Relaxed structures: ZnCd3S4

The Cd and Zn atoms of ZnCd3S4 were arranged in different patterns on the sites that they share. All patterns used one cell of 16 atoms with 8 of these sites, and the atoms and the lattice relaxed.

ZnCd3S4 (P1), relaxed in r2SCAN (VASP):
16
Lattice="-2.03 -3.5204 -6.6563 2.0299 3.5451 -6.6693 8.1191 0.0004 0" pbc="T T T"
S 2.03 -1.029 -10.839
S 6.089 -1.029 -10.839
Zn 2.024 1.172 -9.996
Zn 6.084 1.172 -9.996
S 2.031 1.155 -7.639
S 6.091 1.155 -7.639
S 0.002 -2.316 -7.486
S 4.062 -2.316 -7.486
Cd 4.061 2.362 -6.731
Cd 8.121 2.362 -6.731
Cd 2.032 -1.153 -6.567
Cd 6.092 -1.153 -6.567
S 2.026 -1.285 -4.022
S 6.086 -1.285 -4.022
Cd 2.031 1.2 -3.354
Cd 6.09 1.2 -3.354

ZnCd3S4 (P1), relaxed in PBEsol (VASP):
16
Lattice="-2.014 -3.492 -6.6068 2.0134 3.5136 -6.6181 8.0549 0 0.0004" pbc="T T T"
S 2.013 -1.027 -10.758
S 6.041 -1.027 -10.758
Zn 2.014 1.161 -9.922
Zn 6.041 1.161 -9.922
S 2.014 1.145 -7.578
S 6.041 1.145 -7.578
S -0.001 -2.297 -7.431
S 4.027 -2.297 -7.431
Cd 4.027 2.341 -6.676
Cd 8.055 2.341 -6.676
Cd 2.013 -1.144 -6.517
Cd 6.04 -1.144 -6.517
S 2.014 -1.274 -3.994
S 6.042 -1.274 -3.994
Cd 2.013 1.188 -3.329
Cd 6.041 1.188 -3.329

ZnCd3S4 (P1), relaxed in AM05 (SIESTA):
16
Lattice="-2.0295 -3.5146 -6.6332 2.0295 3.5324 -6.6427 8.1172 0.0005 0" pbc="T T T"
S 2.03 -1.05 -10.798
S 6.088 -1.05 -10.798
Zn 2.029 1.165 -9.962
Zn 6.087 1.165 -9.962
S 2.029 1.155 -7.593
S 6.088 1.155 -7.593
S 0 -2.312 -7.458
S 4.059 -2.312 -7.458
Cd 4.058 2.355 -6.702
Cd 8.117 2.355 -6.702
Cd 2.03 -1.155 -6.553
Cd 6.088 -1.155 -6.553
S 2.029 -1.274 -4.016
S 6.087 -1.274 -4.016
Cd 2.03 1.194 -3.34
Cd 6.089 1.195 -3.34

ZnCd3S4 (Cm), P1 order with 46% unlike pairs, relaxed in r2SCAN (VASP):
{"group": "Cm", "cell": {"a": 13.292, "b": 8.142, "c": 9.675, "beta": 133.19}, "sites": [["Cd", "2a", 0.325, 0, 0.1641], ["Cd", "2a", 0.4221, 0, 0.8353], ["Cd", "4b", 0.085, 0.247, 0.6694], ["Cd", "4b", 0.1658, 0.2507, 0.3305], ["S", "2a", 0.0087, 0, 0.151], ["S", "2a", 0.015, 0.5, 0.1647], ["S", "2a", 0.0881, 0, 0.8327], ["S", "2a", 0.1207, 0.5, 0.8523], ["S", "4b", 0.2794, 0.2607, 0.6749], ["S", "4b", 0.3554, 0.2664, 0.3255], ["Zn", "2a", 0.3373, 0.5, 0.1647], ["Zn", "2a", 0.4118, 0.5, 0.8344]]}

ZnCd3S4 (Cm), P1 order with 46% unlike pairs, relaxed in PBEsol (VASP):
{"group": "Cm", "cell": {"a": 13.195, "b": 8.076, "c": 9.603, "beta": 133.22}, "sites": [["Cd", "2a", 0.3251, 0, 0.1638], ["Cd", "2a", 0.4222, 0, 0.8354], ["Cd", "4b", 0.0851, 0.247, 0.6692], ["Cd", "4b", 0.1661, 0.2504, 0.3307], ["S", "2a", 0.0089, 0, 0.1515], ["S", "2a", 0.0153, 0.5, 0.165], ["S", "2a", 0.0882, 0, 0.8323], ["S", "2a", 0.1202, 0.5, 0.8516], ["S", "4b", 0.2793, 0.2603, 0.6748], ["S", "4b", 0.3552, 0.2659, 0.3257], ["Zn", "2a", 0.337, 0.5, 0.1648], ["Zn", "2a", 0.4118, 0.5, 0.8347]]}

ZnCd3S4 (Cm), P1 order with 46% unlike pairs, relaxed in AM05 (SIESTA):
{"group": "Cm", "cell": {"a": 13.255, "b": 8.127, "c": 9.658, "beta": 133.18}, "sites": [["Cd", "2a", 0.3254, 0, 0.1639], ["Cd", "2a", 0.4218, 0, 0.8357], ["Cd", "4b", 0.0851, 0.2471, 0.6693], ["Cd", "4b", 0.1659, 0.2509, 0.3306], ["S", "2a", 0.0102, 0, 0.1531], ["S", "2a", 0.0156, 0.5, 0.165], ["S", "2a", 0.0895, 0, 0.8324], ["S", "2a", 0.119, 0.5, 0.8498], ["S", "4b", 0.2787, 0.2593, 0.6739], ["S", "4b", 0.3554, 0.2646, 0.3265], ["Zn", "2a", 0.3364, 0.5, 0.1645], ["Zn", "2a", 0.4119, 0.5, 0.8348]]}

ZnCd3S4 (Pm), P1 order with 42% unlike pairs, relaxed in r2SCAN (VASP):
{"group": "Pm", "cell": {"a": 6.653, "b": 4.056, "c": 7.078, "beta": 90.13}, "sites": [["Cd", "1a", 0.4996, 0, 0.6585], ["Cd", "1b", 0.5044, 0.5, 0.1736], ["Cd", "1b", 0.998, 0.5, 0.836], ["S", "1a", 0.3502, 0, 0.3306], ["S", "1a", 0.8815, 0, 0.6465], ["S", "1b", 0.3801, 0.5, 0.8364], ["S", "1b", 0.8877, 0.5, 0.1845], ["Zn", "1a", 0.9985, 0, 0.3338]]}

ZnCd3S4 (Pm), P1 order with 42% unlike pairs, relaxed in PBEsol (VASP):
{"group": "Pm", "cell": {"a": 6.604, "b": 4.023, "c": 7.018, "beta": 90.1}, "sites": [["Cd", "1a", 0.4997, 0, 0.6591], ["Cd", "1b", 0.5048, 0.5, 0.1737], ["Cd", "1b", 0.9978, 0.5, 0.8358], ["S", "1a", 0.351, 0, 0.3309], ["S", "1a", 0.8811, 0, 0.6468], ["S", "1b", 0.3795, 0.5, 0.8367], ["S", "1b", 0.8876, 0.5, 0.184], ["Zn", "1a", 0.9984, 0, 0.3331]]}

ZnCd3S4 (Pm), P1 order with 42% unlike pairs, relaxed in AM05 (SIESTA):
{"group": "Pm", "cell": {"a": 6.631, "b": 4.055, "c": 7.056, "beta": 90.06}, "sites": [["Cd", "1a", 0.4991, 0, 0.6596], ["Cd", "1b", 0.504, 0.5, 0.173], ["Cd", "1b", 0.9979, 0.5, 0.8354], ["S", "1a", 0.3534, 0, 0.3307], ["S", "1a", 0.8807, 0, 0.649], ["S", "1b", 0.3795, 0.5, 0.8361], ["S", "1b", 0.8871, 0.5, 0.183], ["Zn", "1a", 0.9982, 0, 0.3332]]}
